Relaxed structures: In3Al3NP5

The amount of Hg in In3Al3NP5 was varied, by putting it in place of one In atom (next to 3 N and 1 P) in cells of 36 and 24 atoms. In each cell the atoms and the lattice relaxed.

In3Al3NP5 (P3m1), relaxed in SCAN+rVV10 (VASP):
{"group": "P3m1", "cell": {"a": 3.898, "c": 19.197}, "sites": [["Al", "1a", 0, 0, 0.4926], ["Al", "1b", "1/3", "2/3", 0.3298], ["Al", "1b", "1/3", "2/3", 0.8393], ["In", "1a", 0, 0, 0.0152], ["In", "1c", "2/3", "1/3", 0.158], ["In", "1c", "2/3", "1/3", 0.6677], ["N", "1a", 0, 0, 0.1279], ["P", "1a", 0, 0, 0.6147], ["P", "1b", "1/3", "2/3", 0.4529], ["P", "1b", "1/3", "2/3", 0.9614], ["P", "1c", "2/3", "1/3", 0.2907], ["P", "1c", "2/3", "1/3", 0.7997]]}

In3Al3NP5 (P3m1), relaxed in SCAN (VASP):
{"group": "P3m1", "cell": {"a": 3.904, "c": 19.225}, "sites": [["Al", "1a", 0, 0, 0.4927], ["Al", "1b", "1/3", "2/3", 0.3299], ["Al", "1b", "1/3", "2/3", 0.8393], ["In", "1a", 0, 0, 0.0151], ["In", "1c", "2/3", "1/3", 0.1581], ["In", "1c", "2/3", "1/3", 0.6676], ["N", "1a", 0, 0, 0.1278], ["P", "1a", 0, 0, 0.6148], ["P", "1b", "1/3", "2/3", 0.4529], ["P", "1b", "1/3", "2/3", 0.9613], ["P", "1c", "2/3", "1/3", 0.2908], ["P", "1c", "2/3", "1/3", 0.7997]]}

In3Al3NP5 (P3m1), relaxed in HSE06 (VASP):
{"group": "P3m1", "cell": {"a": 3.91, "c": 19.221}, "sites": [["Al", "1a", 0, 0, 0.4932], ["Al", "1b", "1/3", "2/3", 0.3299], ["Al", "1b", "1/3", "2/3", 0.8397], ["In", "1a", 0, 0, 0.0141], ["In", "1c", "2/3", "1/3", 0.1573], ["In", "1c", "2/3", "1/3", 0.6678], ["N", "1a", 0, 0, 0.127], ["P", "1a", 0, 0, 0.6153], ["P", "1b", "1/3", "2/3", 0.4531], ["P", "1b", "1/3", "2/3", 0.962], ["P", "1c", "2/3", "1/3", 0.2903], ["P", "1c", "2/3", "1/3", 0.8001]]}

Hg substituting for In (next to 3 N and 1 P) in In3Al3NP5 (P3m1), 11.1% Hg, relaxed in r2SCAN (VASP):
{"group": "P31m", "cell": {"a": 6.777, "c": 19.333}, "sites": [["Al", "3c", 0, 0.3322, 0.1611], ["Al", "3c", 0, 0.3338, 0.6706], ["Al", "3c", 0, 0.6667, 0.5082], ["Hg", "1a", 0, 0, 0.837], ["In", "1a", 0, 0, 0.3329], ["In", "2b", "1/3", "2/3", 0.3321], ["In", "2b", "1/3", "2/3", 0.8424], ["In", "3c", 0, 0.6654, 0.9823], ["N", "3c", 0, 0.6383, 0.8736], ["P", "1a", 0, 0, 0.2015], ["P", "1a", 0, 0, 0.7065], ["P", "2b", "1/3", "2/3", 0.2004], ["P", "2b", "1/3", "2/3", 0.709], ["P", "3c", 0, 0.3311, 0.0397], ["P", "3c", 0, 0.3336, 0.5468], ["P", "3c", 0, 0.6662, 0.3858]]}

Hg substituting for In (next to 3 N and 1 P) in In3Al3NP5 (P3m1), 11.1% Hg, relaxed in PBEsol (GPAW):
{"group": "P31m", "cell": {"a": 6.759, "c": 19.29}, "sites": [["Al", "3c", 0, 0.3321, 0.1608], ["Al", "3c", 0, 0.3331, 0.6712], ["Al", "3c", 0, 0.6667, 0.5081], ["Hg", "1a", 0, 0, 0.8388], ["In", "1a", 0, 0, 0.3326], ["In", "2b", "1/3", "2/3", 0.3317], ["In", "2b", "1/3", "2/3", 0.8429], ["In", "3c", 0, 0.6655, 0.9818], ["N", "3c", 0, 0.6412, 0.873], ["P", "1a", 0, 0, 0.2017], ["P", "1a", 0, 0, 0.7082], ["P", "2b", "1/3", "2/3", 0.2005], ["P", "2b", "1/3", "2/3", 0.7098], ["P", "3c", 0, 0.3312, 0.0389], ["P", "3c", 0, 0.3336, 0.5471], ["P", "3c", 0, 0.6661, 0.3853]]}

Hg substituting for In (next to 3 N and 1 P) in In3Al3NP5 (P3m1), 11.1% Hg, relaxed in SCAN+rVV10 (VASP):
{"group": "P31m", "cell": {"a": 6.75, "c": 19.261}, "sites": [["Al", "3c", 0, 0.3325, 0.161], ["Al", "3c", 0, 0.3338, 0.6711], ["Al", "3c", 0, 0.6668, 0.5086], ["Hg", "1a", 0, 0, 0.8364], ["In", "1a", 0, 0, 0.3325], ["In", "2b", "1/3", "2/3", 0.3323], ["In", "2b", "1/3", "2/3", 0.842], ["In", "3c", 0, 0.6662, 0.9818], ["N", "3c", 0, 0.6392, 0.8729], ["P", "1a", 0, 0, 0.2012], ["P", "1a", 0, 0, 0.7069], ["P", "2b", "1/3", "2/3", 0.2006], ["P", "2b", "1/3", "2/3", 0.7093], ["P", "3c", 0, 0.3317, 0.0394], ["P", "3c", 0, 0.3336, 0.5475], ["P", "3c", 0, 0.6666, 0.3861]]}

Hg substituting for In (next to 3 N and 1 P) in In3Al3NP5 (P3m1), 16.7% Hg, relaxed in r2SCAN (VASP):
24
Lattice="1.9633 -3.4005 0 1.9633 3.4005 0 0 0 38.4149" pbc="T T T"
In 0 0 0.359
N 0 0 2.472
Hg 1.963 -1.134 3.05
P 1.963 -1.134 5.625
Al 1.963 1.134 6.295
P 1.963 1.134 8.699
Al 0 0 9.431
P 0 0 11.796
In 1.963 -1.134 12.809
P 1.963 -1.134 15.36
Al 1.963 1.134 16.11
P 1.963 1.134 18.461
In 0 0 19.474
N 0 0 21.648
In 1.963 -1.134 22.224
P 1.963 -1.134 24.788
Al 1.963 1.134 25.539
P 1.963 1.134 27.91
Al 0 0 28.672
P 0 0 31.019
In 1.963 -1.134 32.035
P 1.963 -1.134 34.577
Al 1.963 1.134 35.339
P 1.963 1.134 37.684

Hg substituting for In (next to 3 N and 1 P) in In3Al3NP5 (P3m1), 16.7% Hg, relaxed in PBEsol (GPAW):
24
Lattice="1.9575 -3.3905 0 1.9575 3.3905 0 0 0 38.3726" pbc="T T T"
In 0 0 0.379
N 0 0 2.484
Hg 1.957 -1.13 3.033
P 1.957 -1.13 5.595
Al 1.957 1.13 6.279
P 1.957 1.13 8.683
Al 0 0 9.417
P 0 0 11.786
In 1.957 -1.13 12.799
P 1.957 -1.13 15.334
Al 1.957 1.13 16.092
P 1.957 1.13 18.445
In 0 0 19.469
N 0 0 21.625
In 1.957 -1.13 22.187
P 1.957 -1.13 24.745
Al 1.957 1.13 25.5
P 1.957 1.13 27.877
Al 0 0 28.64
P 0 0 30.995
In 1.957 -1.13 32.011
P 1.957 -1.13 34.538
Al 1.957 1.13 35.309
P 1.957 1.13 37.658

Hg substituting for In (next to 3 N and 1 P) in In3Al3NP5 (P3m1), 16.7% Hg, relaxed in SCAN+rVV10 (VASP):
24
Lattice="1.9546 -3.3854 0 1.9546 3.3854 0 0 0 38.2855" pbc="T T T"
In 0 0 0.373
N 0 0 2.48
Hg 1.955 -1.128 3.05
P 1.955 -1.128 5.59
Al 1.955 1.128 6.266
P 1.955 1.128 8.659
Al 0 0 9.395
P 0 0 11.753
In 1.955 -1.128 12.772
P 1.955 -1.128 15.309
Al 1.955 1.128 16.059
P 1.955 1.128 18.404
In 0 0 19.427
N 0 0 21.592
In 1.955 -1.128 22.164
P 1.955 -1.128 24.705
Al 1.955 1.128 25.445
P 1.955 1.128 27.802
Al 0 0 28.561
P 0 0 30.901
In 1.955 -1.128 31.92
P 1.955 -1.128 34.451
Al 1.955 1.128 35.216
P 1.955 1.128 37.559

Hg substituting for In (next to 3 N and 1 P) in In3Al3NP5 (P3m1), 16.7% Hg, relaxed in SCAN (VASP):
24
Lattice="1.9578 -3.3909 0 1.9578 3.3909 0 0 0 38.3469" pbc="T T T"
In 0 0 0.368
N 0 0 2.477
Hg 1.958 -1.13 3.057
P 1.958 -1.13 5.602
Al 1.958 1.13 6.28
P 1.958 1.13 8.675
Al 0 0 9.412
P 0 0 11.773
In 1.958 -1.13 12.792
P 1.958 -1.13 15.334
Al 1.958 1.13 16.087
P 1.958 1.13 18.436
In 0 0 19.458
N 0 0 21.626
In 1.958 -1.13 22.201
P 1.958 -1.13 24.747
Al 1.958 1.13 25.489
P 1.958 1.13 27.849
Al 0 0 28.609
P 0 0 30.951
In 1.958 -1.13 31.968
P 1.958 -1.13 34.503
Al 1.958 1.13 35.268
P 1.958 1.13 37.614
